Relaxed structures: CrFePtNi

Biaxial strain was applied to CrFePtNi in the (100) plane. Positive strain is tensile. Indices refer to the conventional cell of the ordered crystal (Pmm2). The atoms and the rest of the lattice relaxed, so that the only stress is the imposed one.

CrFePtNi (Pmm2), -0.75% biaxial strain in the (100) plane, spin-polarized, relaxed in r2SCAN (VASP):
{"group": "Pmm2", "cell": {"a": 2.719, "b": 3.59, "c": 5.224}, "sites": [["Cr", "1a", 0, 0, 0.0184], ["Fe", "1a", 0, 0, 0.4811], ["Ni", "1d", 0.5, 0.5, 0.2523], ["Pt", "1d", 0.5, 0.5, 0.7483]]}

CrFePtNi (Pmm2), -0.75% biaxial strain in the (100) plane, spin-polarized, relaxed in PBEsol (VASP):
{"group": "Pmm2", "cell": {"a": 2.636, "b": 3.594, "c": 5.067}, "sites": [["Cr", "1a", 0, 0, 0.0227], ["Fe", "1a", 0, 0, 0.4741], ["Ni", "1d", 0.5, 0.5, 0.2524], ["Pt", "1d", 0.5, 0.5, 0.7508]]}

CrFePtNi (Pmm2), +0.75% biaxial strain in the (100) plane, spin-polarized, relaxed in r2SCAN (VASP):
{"group": "Cmm2", "cell": {"a": 5.388, "b": 7.289, "c": 5.303}, "sites": [["Cr", "2a", 0, 0, 0.018], ["Cr", "2b", 0, 0.5, 0.0172], ["Fe", "2a", 0, 0, 0.482], ["Fe", "2b", 0, 0.5, 0.4817], ["Ni", "4c", 0.25, 0.25, 0.253], ["Pt", "4c", 0.25, 0.25, 0.7476]]}

CrFePtNi (Pmm2), +0.75% biaxial strain in the (100) plane, spin-polarized, relaxed in PBEsol (VASP):
{"group": "Pmm2", "cell": {"a": 2.615, "b": 3.649, "c": 5.143}, "sites": [["Cr", "1a", 0, 0, 0.0221], ["Fe", "1a", 0, 0, 0.4746], ["Ni", "1d", 0.5, 0.5, 0.2524], ["Pt", "1d", 0.5, 0.5, 0.7509]]}

CrFePtNi (Pmm2), +1.5% biaxial strain in the (100) plane, spin-polarized, relaxed in r2SCAN (VASP):
{"group": "Cmm2", "cell": {"a": 5.366, "b": 7.343, "c": 5.342}, "sites": [["Cr", "2a", 0, 0, 0.0178], ["Cr", "2b", 0, 0.5, 0.0166], ["Fe", "2a", 0, 0, 0.4825], ["Fe", "2b", 0, 0.5, 0.4819], ["Ni", "4c", 0.25, 0.25, 0.2534], ["Pt", "4c", 0.25, 0.25, 0.7472]]}

CrFePtNi (Pmm2), +1.5% biaxial strain in the (100) plane, spin-polarized, relaxed in PBEsol (VASP):
{"group": "Pmm2", "cell": {"a": 2.606, "b": 3.676, "c": 5.181}, "sites": [["Cr", "1a", 0, 0, 0.0218], ["Fe", "1a", 0, 0, 0.4749], ["Ni", "1d", 0.5, 0.5, 0.2524], ["Pt", "1d", 0.5, 0.5, 0.7509]]}

CrFePtNi (Pmm2), +1.5% biaxial strain in the (100) plane, other dimensions held, spin-polarized, relaxed in r2SCAN (VASP):
{"group": "Cmm2", "cell": {"a": 5.412, "b": 7.343, "c": 5.342}, "sites": [["Cr", "2a", 0, 0, 0.0175], ["Cr", "2b", 0, 0.5, 0.0164], ["Fe", "2a", 0, 0, 0.4826], ["Fe", "2b", 0, 0.5, 0.4824], ["Ni", "4c", 0.25, 0.25, 0.2533], ["Pt", "4c", 0.25, 0.25, 0.7472]]}

CrFePtNi (Pmm2), +1.5% biaxial strain in the (100) plane, other dimensions held, spin-polarized, relaxed in PBEsol (VASP):
{"group": "Pmm2", "cell": {"a": 2.625, "b": 3.676, "c": 5.181}, "sites": [["Cr", "1a", 0, 0, 0.0216], ["Fe", "1a", 0, 0, 0.4751], ["Ni", "1d", 0.5, 0.5, 0.2524], ["Pt", "1d", 0.5, 0.5, 0.7509]]}
